Relaxed structures: Hg2SiO4

Sheets with different numbers of (010) layers were taken from layered Hg2SiO4, stacked as in the bulk. Indices refer to the conventional cell of the ordered crystal (Fddd). Each sheet stands free in vacuum, and its atoms and in-plane lattice relaxed.

Hg2SiO4 (Fddd), relaxed in PBE+D3(BJ) (Quantum ESPRESSO):
{"group": "Fddd", "origin": 2, "cell": {"a": 6.591, "b": 11.074, "c": 11.239}, "sites": [["Hg", "16f", 0.125, 0.3078, 0.625], ["O", "32h", 0.014, 0.2827, 0.4563], ["Si", "8a", 0.125, 0.125, 0.125]]}

A sheet of Hg2SiO4 (Fddd), 1 layer, unstable to distortion according to a learned potential, relaxed in PBE+D3(BJ) (Quantum ESPRESSO):
7
Lattice="6.3187 0.0902 0 -3.0056 5.5588 0 0 0 15.0443" pbc="T T F"
O 1.227 0.346 6.482
O 2.086 5.303 6.482
Hg 3.159 0.045 6.637
Si 0 0 7.522
Hg -1.503 2.779 8.407
O -0.297 1.239 8.563
O 3.61 4.41 8.563

A sheet of Hg2SiO4 (Fddd), 2 layers, relaxed in PBE+D3(BJ) (Quantum ESPRESSO):
14
Lattice="6.2082 0.9003 0 -2.2508 5.4552 0 0 0 17.8121" pbc="T T F"
O 4.907 1.27 6.4
O -0.949 5.085 6.4
Hg 3.104 0.45 6.555
Si 0 0 7.342
Hg -1.125 2.728 8.207
O 0.334 1.328 8.278
O 3.624 5.027 8.278
O 3.438 1.778 9.534
O 0.52 4.577 9.534
Hg 1.979 3.178 9.605
Si 3.104 0.45 10.47
Hg 0 0 11.257
O 1.803 0.82 11.412
O 2.155 5.535 11.412
